Relaxed structures: GeSc2SeTe3

A uniaxial stress strained GeSc2SeTe3 along [010]. Positive strain is tensile. Indices refer to the conventional cell of the ordered crystal (Imm2). The atoms and the rest of the lattice relaxed, so that the only stress is the imposed one.

GeSc2SeTe3 (Imm2), -3% uniaxial strain along [010], relaxed in LDA (GPAW):
{"group": "Imm2", "cell": {"a": 5.563, "b": 5.655, "c": 11.174}, "sites": [["Ge", "2a", 0, 0, 0.9723], ["Sc", "2a", 0, 0, 0.5093], ["Sc", "2b", 0, 0.5, 0.7555], ["Se", "2a", 0, 0, 0.7455], ["Te", "2a", 0, 0, 0.2548], ["Te", "2b", 0, 0.5, 0.0124], ["Te", "2b", 0, 0.5, 0.5003]]}

GeSc2SeTe3 (Imm2), -1.5% uniaxial strain along [010], relaxed in LDA (GPAW):
{"group": "Imm2", "cell": {"a": 5.649, "b": 5.651, "c": 11.135}, "sites": [["Ge", "2a", 0, 0, 0.975], ["Sc", "2a", 0, 0, 0.5096], ["Sc", "2b", 0, 0.5, 0.7546], ["Se", "2a", 0, 0, 0.7457], ["Te", "2a", 0, 0, 0.2545], ["Te", "2b", 0, 0.5, 0.012], ["Te", "2b", 0, 0.5, 0.4986]]}

GeSc2SeTe3 (Imm2), +1.5% uniaxial strain along [010], relaxed in LDA (GPAW):
{"group": "Imm2", "cell": {"a": 5.642, "b": 5.821, "c": 11.079}, "sites": [["Ge", "2a", 0, 0, 0.0211], ["Sc", "2a", 0, 0, 0.4905], ["Sc", "2b", 0, 0.5, 0.7465], ["Se", "2a", 0, 0, 0.2541], ["Te", "2a", 0, 0, 0.7457], ["Te", "2b", 0, 0.5, 0.0033], ["Te", "2b", 0, 0.5, 0.4887]]}

GeSc2SeTe3 (Imm2), +3% uniaxial strain along [010], relaxed in LDA (GPAW):
{"group": "Imm2", "cell": {"a": 5.638, "b": 5.907, "c": 11.057}, "sites": [["Ge", "2a", 0, 0, 0.0196], ["Sc", "2a", 0, 0, 0.4907], ["Sc", "2b", 0, 0.5, 0.7469], ["Se", "2a", 0, 0, 0.2541], ["Te", "2a", 0, 0, 0.7458], ["Te", "2b", 0, 0.5, 0.0039], ["Te", "2b", 0, 0.5, 0.4891]]}

GeSc2SeTe3 (Imm2), +3% uniaxial strain along [010], other dimensions held, relaxed in LDA (GPAW):
{"group": "Imm2", "cell": {"a": 5.647, "b": 5.907, "c": 11.104}, "sites": [["Ge", "2a", 0, 0, 0.0207], ["Sc", "2a", 0, 0, 0.4907], ["Sc", "2b", 0, 0.5, 0.7467], ["Se", "2a", 0, 0, 0.2542], ["Te", "2a", 0, 0, 0.7452], ["Te", "2b", 0, 0.5, 0.0029], ["Te", "2b", 0, 0.5, 0.4897]]}
